Relaxed structures: TiV2Ir

In TiV2Ir, one V atom in 16 (next to 4 Ti and 4 V) was replaced by Cr, Nb or Hf. All runs used one cell of 32 atoms, in which the atoms and the lattice relaxed.

TiV2Ir (F-43m), relaxed in r2SCAN+rVV10:
{"group": "F-43m", "cell": {"a": 6.042}, "sites": [["Ir", "4c", 0.25, 0.25, 0.25], ["Ti", "4a", 0, 0, 0], ["V", "4b", 0, 0, 0.5], ["V", "4d", 0.25, 0.25, 0.75]]}

TiV2Ir (F-43m), relaxed in HSE06:
{"group": "F-43m", "cell": {"a": 6.031}, "sites": [["Ir", "4c", 0.25, 0.25, 0.25], ["Ti", "4a", 0, 0, 0], ["V", "4b", 0, 0, 0.5], ["V", "4d", 0.25, 0.25, 0.75]]}

TiV2Ir (F-43m), relaxed in HISS:
{"group": "F-43m", "cell": {"a": 6.014}, "sites": [["Ir", "4c", 0.25, 0.25, 0.25], ["Ti", "4a", 0, 0, 0], ["V", "4b", 0, 0, 0.5], ["V", "4d", 0.25, 0.25, 0.75]]}

Cr substituting for V (next to 4 Ti and 4 V) in TiV2Ir (F-43m), 1 in 16, relaxed in r2SCAN:
{"group": "F-43m", "cell": {"a": 12.102}, "sites": [["Cr", "4d", 0.25, 0.25, 0.75], ["Ir", "4a", 0, 0, 0], ["Ir", "4b", 0, 0, 0.5], ["Ir", "24g", 0.0001, 0.25, 0.25], ["Ti", "16e", 0.1249, 0.1249, 0.1249], ["Ti", "16e", 0.126, 0.126, 0.626], ["V", "4c", 0.25, 0.25, 0.25], ["V", "16e", 0.1247, 0.1247, 0.3753], ["V", "16e", 0.1257, 0.1257, 0.8743], ["V", "24f", 0, 0, 0.2499]]}

Cr substituting for V (next to 4 Ti and 4 V) in TiV2Ir (F-43m), 1 in 16, relaxed in PBEsol:
{"group": "F-43m", "cell": {"a": 12.023}, "sites": [["Cr", "4d", 0.25, 0.25, 0.75], ["Ir", "4a", 0, 0, 0], ["Ir", "4b", 0, 0, 0.5], ["Ir", "24g", 0.0001, 0.25, 0.25], ["Ti", "16e", 0.1249, 0.1249, 0.1249], ["Ti", "16e", 0.1258, 0.1258, 0.6258], ["V", "4c", 0.25, 0.25, 0.25], ["V", "16e", 0.1247, 0.1247, 0.3753], ["V", "16e", 0.1256, 0.1256, 0.8744], ["V", "24f", 0, 0, 0.2499]]}

Cr substituting for V (next to 4 Ti and 4 V) in TiV2Ir (F-43m), 1 in 16, relaxed in r2SCAN+rVV10:
{"group": "F-43m", "cell": {"a": 12.07}, "sites": [["Cr", "4d", 0.25, 0.25, 0.75], ["Ir", "4a", 0, 0, 0], ["Ir", "4b", 0, 0, 0.5], ["Ir", "24g", 0.0001, 0.25, 0.25], ["Ti", "16e", 0.1249, 0.1249, 0.1249], ["Ti", "16e", 0.1259, 0.1259, 0.6259], ["V", "4c", 0.25, 0.25, 0.25], ["V", "16e", 0.1247, 0.1247, 0.3753], ["V", "16e", 0.1257, 0.1257, 0.8743], ["V", "24f", 0, 0, 0.2499]]}

Cr substituting for V (next to 4 Ti and 4 V) in TiV2Ir (F-43m), 1 in 16, relaxed in HSE06:
{"group": "F-43m", "cell": {"a": 12.049}, "sites": [["Cr", "4d", 0.25, 0.25, 0.75], ["Ir", "4a", 0, 0, 0], ["Ir", "4b", 0, 0, 0.5], ["Ir", "24g", 0.0002, 0.25, 0.25], ["Ti", "16e", 0.125, 0.125, 0.125], ["Ti", "16e", 0.1262, 0.1262, 0.6262], ["V", "4c", 0.25, 0.25, 0.25], ["V", "16e", 0.1246, 0.1246, 0.3754], ["V", "16e", 0.1257, 0.1257, 0.8743], ["V", "24f", 0, 0, 0.2499]]}

Cr substituting for V (next to 4 Ti and 4 V) in TiV2Ir (F-43m), 1 in 16, relaxed in HISS:
{"group": "F-43m", "cell": {"a": 12.017}, "sites": [["Cr", "4d", 0.25, 0.25, 0.75], ["Ir", "4a", 0, 0, 0], ["Ir", "4b", 0, 0, 0.5], ["Ir", "24g", 0.0002, 0.25, 0.25], ["Ti", "16e", 0.125, 0.125, 0.125], ["Ti", "16e", 0.1264, 0.1264, 0.6264], ["V", "4c", 0.25, 0.25, 0.25], ["V", "16e", 0.1245, 0.1245, 0.3755], ["V", "16e", 0.1256, 0.1256, 0.8744], ["V", "24f", 0, 0, 0.2499]]}

Nb substituting for V (next to 4 Ti and 4 V) in TiV2Ir (F-43m), 1 in 16, relaxed in r2SCAN:
{"group": "F-43m", "cell": {"a": 12.155}, "sites": [["Ir", "4a", 0, 0, 0], ["Ir", "4b", 0, 0, 0.5], ["Ir", "24g", 0.0019, 0.25, 0.25], ["Nb", "4d", 0.25, 0.25, 0.75], ["Ti", "16e", 0.1238, 0.1238, 0.6238], ["Ti", "16e", 0.1251, 0.1251, 0.1251], ["V", "4c", 0.25, 0.25, 0.25], ["V", "16e", 0.1238, 0.1238, 0.8762], ["V", "16e", 0.1254, 0.1254, 0.3746], ["V", "24f", 0, 0, 0.2499]]}

Nb substituting for V (next to 4 Ti and 4 V) in TiV2Ir (F-43m), 1 in 16, relaxed in PBEsol:
{"group": "F-43m", "cell": {"a": 12.075}, "sites": [["Ir", "4a", 0, 0, 0], ["Ir", "4b", 0, 0, 0.5], ["Ir", "24g", 0.0018, 0.25, 0.25], ["Nb", "4d", 0.25, 0.25, 0.75], ["Ti", "16e", 0.1238, 0.1238, 0.6238], ["Ti", "16e", 0.1251, 0.1251, 0.1251], ["V", "4c", 0.25, 0.25, 0.25], ["V", "16e", 0.1238, 0.1238, 0.8762], ["V", "16e", 0.1253, 0.1253, 0.3747], ["V", "24f", 0, 0, 0.2499]]}

Nb substituting for V (next to 4 Ti and 4 V) in TiV2Ir (F-43m), 1 in 16, relaxed in r2SCAN+rVV10:
{"group": "F-43m", "cell": {"a": 12.123}, "sites": [["Ir", "4a", 0, 0, 0], ["Ir", "4b", 0, 0, 0.5], ["Ir", "24g", 0.0019, 0.25, 0.25], ["Nb", "4d", 0.25, 0.25, 0.75], ["Ti", "16e", 0.1238, 0.1238, 0.6238], ["Ti", "16e", 0.1251, 0.1251, 0.1251], ["V", "4c", 0.25, 0.25, 0.25], ["V", "16e", 0.1238, 0.1238, 0.8762], ["V", "16e", 0.1253, 0.1253, 0.3747], ["V", "24f", 0, 0, 0.2499]]}

Nb substituting for V (next to 4 Ti and 4 V) in TiV2Ir (F-43m), 1 in 16, relaxed in HSE06:
{"group": "F-43m", "cell": {"a": 12.102}, "sites": [["Ir", "4a", 0, 0, 0], ["Ir", "4b", 0, 0, 0.5], ["Ir", "24g", 0.0018, 0.25, 0.25], ["Nb", "4d", 0.25, 0.25, 0.75], ["Ti", "16e", 0.1236, 0.1236, 0.6236], ["Ti", "16e", 0.1252, 0.1252, 0.1252], ["V", "4c", 0.25, 0.25, 0.25], ["V", "16e", 0.1235, 0.1235, 0.8765], ["V", "16e", 0.1255, 0.1255, 0.3745], ["V", "24f", 0, 0, 0.2498]]}

Nb substituting for V (next to 4 Ti and 4 V) in TiV2Ir (F-43m), 1 in 16, relaxed in HISS:
{"group": "F-43m", "cell": {"a": 12.07}, "sites": [["Ir", "4a", 0, 0, 0], ["Ir", "4b", 0, 0, 0.5], ["Ir", "24g", 0.0018, 0.25, 0.25], ["Nb", "4d", 0.25, 0.25, 0.75], ["Ti", "16e", 0.1232, 0.1232, 0.6232], ["Ti", "16e", 0.1252, 0.1252, 0.1252], ["V", "4c", 0.25, 0.25, 0.25], ["V", "16e", 0.1232, 0.1232, 0.8768], ["V", "16e", 0.1256, 0.1256, 0.3744], ["V", "24f", 0, 0, 0.2497]]}

Hf substituting for V (next to 4 Ti and 4 V) in TiV2Ir (F-43m), 1 in 16, relaxed in r2SCAN:
{"group": "F-43m", "cell": {"a": 12.181}, "sites": [["Hf", "4d", 0.25, 0.25, 0.75], ["Ir", "4a", 0, 0, 0], ["Ir", "4b", 0, 0, 0.5], ["Ir", "24g", 0, 0.25, 0.75], ["Ti", "16e", 0.1214, 0.1214, 0.6214], ["Ti", "16e", 0.126, 0.126, 0.126], ["V", "4c", 0.25, 0.25, 0.25], ["V", "16e", 0.1209, 0.1209, 0.8791], ["V", "16e", 0.1262, 0.1262, 0.3738], ["V", "24f", 0, 0, 0.2496]]}

Hf substituting for V (next to 4 Ti and 4 V) in TiV2Ir (F-43m), 1 in 16, relaxed in PBEsol:
{"group": "F-43m", "cell": {"a": 12.099}, "sites": [["Hf", "4d", 0.25, 0.25, 0.75], ["Ir", "4a", 0, 0, 0], ["Ir", "4b", 0, 0, 0.5], ["Ir", "24g", 0.0005, 0.25, 0.25], ["Ti", "16e", 0.1218, 0.1218, 0.6218], ["Ti", "16e", 0.1258, 0.1258, 0.1258], ["V", "4c", 0.25, 0.25, 0.25], ["V", "16e", 0.1215, 0.1215, 0.8785], ["V", "16e", 0.126, 0.126, 0.374], ["V", "24f", 0, 0, 0.2497]]}

Hf substituting for V (next to 4 Ti and 4 V) in TiV2Ir (F-43m), 1 in 16, relaxed in r2SCAN+rVV10:
{"group": "F-43m", "cell": {"a": 12.148}, "sites": [["Hf", "4d", 0.25, 0.25, 0.75], ["Ir", "4a", 0, 0, 0], ["Ir", "4b", 0, 0, 0.5], ["Ir", "24g", 0, 0.25, 0.25], ["Ti", "16e", 0.1216, 0.1216, 0.6216], ["Ti", "16e", 0.126, 0.126, 0.126], ["V", "4c", 0.25, 0.25, 0.25], ["V", "16e", 0.1211, 0.1211, 0.8789], ["V", "16e", 0.1262, 0.1262, 0.3738], ["V", "24f", 0, 0, 0.2497]]}

Hf substituting for V (next to 4 Ti and 4 V) in TiV2Ir (F-43m), 1 in 16, relaxed in HSE06:
{"group": "F-43m", "cell": {"a": 12.136}, "sites": [["Hf", "4d", 0.25, 0.25, 0.75], ["Ir", "4a", 0, 0, 0], ["Ir", "4b", 0, 0, 0.5], ["Ir", "24g", 0.0011, 0.25, 0.75], ["Ti", "16e", 0.1205, 0.1205, 0.6205], ["Ti", "16e", 0.1266, 0.1266, 0.1266], ["V", "4c", 0.25, 0.25, 0.25], ["V", "16e", 0.1195, 0.1195, 0.8805], ["V", "16e", 0.1266, 0.1266, 0.3734], ["V", "24f", 0, 0, 0.2493]]}

Hf substituting for V (next to 4 Ti and 4 V) in TiV2Ir (F-43m), 1 in 16, relaxed in HISS:
{"group": "F-43m", "cell": {"a": 12.106}, "sites": [["Hf", "4d", 0.25, 0.25, 0.75], ["Ir", "4a", 0, 0, 0], ["Ir", "4b", 0, 0, 0.5], ["Ir", "24g", 0.0014, 0.25, 0.75], ["Ti", "16e", 0.1202, 0.1202, 0.6202], ["Ti", "16e", 0.127, 0.127, 0.127], ["V", "4c", 0.25, 0.25, 0.25], ["V", "16e", 0.1187, 0.1187, 0.8813], ["V", "16e", 0.1267, 0.1267, 0.3733], ["V", "24f", 0, 0, 0.249]]}
